Tetragonal Ba3Mn4Si16 from first principles

The starting structure is that of Ba3Ir4Ge16 (I4/mmm), with Ir replaced by Mn, and Ge replaced by Si.

VASP relaxed the atoms and the lattice in PBE, with PBE PAW potentials (Si, Mn_pv, Ba_sv_GW), a 520 eV cutoff, Gaussian smearing of 0.1 eV and 4×4×4 k-points along the computed cell's own vectors. The spins are collinear and spin–orbit coupling is left out, so no moment has an orbital part. An atom's moment is the part within a sphere round it, so the atoms' moments needn't add up to the cell's. In a test, such moments on V to Ni lay typically 0.2 to 0.4 μB from measured ordered moments. In a test, a search of spin orders like the one below ended with antiparallel spins for three in four known antiferromagnets, and with parallel ones for seven in eight ferromagnets.

Computing times, on virtual CPUs of a shared Intel Xeon server
Method | k-points | Work | Runs | Total CPU time
PBE (VASP) | 4×4×4 | 1 cell of 23 atoms, relaxed | 6 | 3.4 h
A total includes any relaxation, mostly from another method's geometry, and further runs for band edges, spin states, other properties or references, whose cells and meshes can differ.

The PBE formation energy is against the pure elements, each relaxed by the same method, and has no fitted corrections. In a test on known compounds, such values lay typically 0.05 eV per atom from measured enthalpies, and over 0.18 in one case of ten. It doesn't show whether the crystal is stable against other compounds.

The crystal is tetragonal (I4/mmm). Its 23-atom cell in JSON:
{"lattice_angstrom": [[0.0, -6.4147, 0.0], [-6.4147, 0.0, 0.0], [3.2073, -3.2073, -10.2212]], "species": ["Si", "Si", "Si", "Si", "Si", "Si", "Si", "Si", "Si", "Si", "Si", "Si", "Si", "Si", "Si", "Si", "Mn", "Mn", "Mn", "Mn", "Ba", "Ba", "Ba"], "fractional": [[0.6314, 0.8781, 0.2467], [0.1219, 0.3686, 0.2467], [0.6314, 0.3686, 0.2467], [0.1219, 0.8781, 0.2467], [0.3686, 0.1219, 0.7533], [0.8781, 0.6314, 0.7533], [0.3686, 0.6314, 0.7533], [0.8781, 0.1219, 0.7533], [0.7624, 0.5, 0.0], [0.2376, 0.5, 0.0], [0.5, 0.2376, 0.0], [0.5, 0.7624, 0.0], [0.804, 0.196, 0.3921], [0.196, 0.804, 0.6079], [0.6864, 0.3136, 0.6271], [0.3136, 0.6864, 0.3729], [0.9163, 0.5837, 0.1673], [0.4163, 0.0837, 0.1673], [0.0837, 0.4163, 0.8327], [0.5837, 0.9163, 0.8327], [0.75, 0.75, 0.5], [0.25, 0.25, 0.5], [0.0, 0.0, 0.0]]}

Spin moments in μB, in the same order of atoms:
PBE: −0.04 −0.04 −0.04 −0.04 −0.04 −0.04 −0.04 −0.04 0.00 0.00 0.00 0.00 −0.02 −0.02 0.01 0.01 1.65 1.65 1.65 1.65 0.00 0.00 −0.01

Property | Method and value
Net spin moment of the 23-atom cell | PBE gives 6.23 μB
Formation energy | PBE gives −0.072 eV/atom
Volume | PBE gives 18.29 Å³ per atom

In PBE the state given has parallel spins, and no gap or one of under 0.1 eV. Its spins started with sizes of 4 μB on Mn. The crystal was first relaxed from a start with parallel spins, and two other patterns of signs were then tried at that geometry. The first state is the one given. The nearest other had antiparallel spins that cancel, and lay 49 meV per atom of Mn above it. An order that wasn't tried may lie lower. The relaxation kept the symmetry of the atoms and their starting spins. Any distortions of under 0.02 Å were then averaged out.